Crystal record: Cr2TaHfC4 (P2/m)

This crystal was derived from Cr2TaNbC4 (P2/m; itself made from TaC by substitution) by replacing Nb by Hf.

The geometry is from r2SCAN (500 eV cutoff) under symmetry constraints. Values from the hybrid HSE06 and PBEsol follow a separate relaxation.

Computing times, on virtual CPUs of a shared AMD EPYC server
Method | k-points | One run
r2SCAN | 8×12×7 | 2.6 min on 1 CPU
PBEsol | 8×12×7 | 1.7 min on 1 CPU
r2SCAN+rVV10 | 8×12×7 | 1.8 min on 1 CPU
HSE06 | 7×10×6 | 63 s on 8 CPUs
PBEsol+DMFT (w2dynamics) | 12×8×8 | not given
One run is the wall time to compute the 8-atom cell from scratch, at fixed geometry with those k-points, plus any analysis of its bands, orbitals and charges, which differs between methods. DMFT's k-points and times are for primitive cells, which can have fewer atoms, and one run covers its bands and all the iterations of its loop.

A machine-learned potential finds that this structure, once disturbed, distorts and gains at least 9 meV per atom. r2SCAN tends to overstate a metal's moments. The formation energy's elemental references include diamond-cubic C. HSE06 tends to make a metal's bands too wide and its moments too large, so a GGA is often nearer to measurement. The density of states is a broadened average over interpolated bands, and can be 20% or more from the value at the Fermi level itself. Bulk Cr2TaHfC4 was computed with parallel spins. At its relaxed geometry under PBEsol, the lower of two antiparallel starts ends about 25 meV per magnetic atom lower, so the moment, gap and stability given are not the ground state's. That test may not hold for r2SCAN, which finds much larger moments.

The crystal is monoclinic (P2/m). Its primitive cell in extended XYZ format, in Å:
8
Lattice="5.2122 0 -0.0742 0 3.1367 0 -1.8071 0 5.1305" pbc="T T T"
C 3.392 0 1.168
C 2.48 1.568 3.8
C 0.925 1.568 1.256
C 0.013 0 3.888
Cr 2.606 1.568 -0.037
Cr 1.703 0 2.528
Hf -0.904 1.568 2.565
Ta 0 0 0

Property | r2SCAN | HSE06 | PBEsol
Formation energy (eV/atom) | −0.418 | −0.295 | −0.310
Spin moment per atom (μB) | 0.55 | 0.61 | 0.36
Volume per atom (Å³) | 10.43 | 10.46 | 9.97
Bulk modulus (GPa) | 253 | 250 | 264
Density of states at E_F (states/eV per atom) | 0.34 | 0.22 | 0.68
Shear modulus (GPa) | 189 | 193 | 171

It has no band gap in r2SCAN. It has none in HSE06 either. Dynamical mean-field theory (PBEsol+DMFT in w2dynamics; U = 4.5 eV and J = 0.7 eV on Cr d) describes the paramagnet at 600 K. Such results depend on U and J. The paramagnet is a metal whose quasiparticles are damped, so its mass enhancement is rough. It has a mass enhancement of 2.9 and unscreened d moments of up to 1.5 μB.

At 0 K, PBEsol finds it unstable in this magnetic order.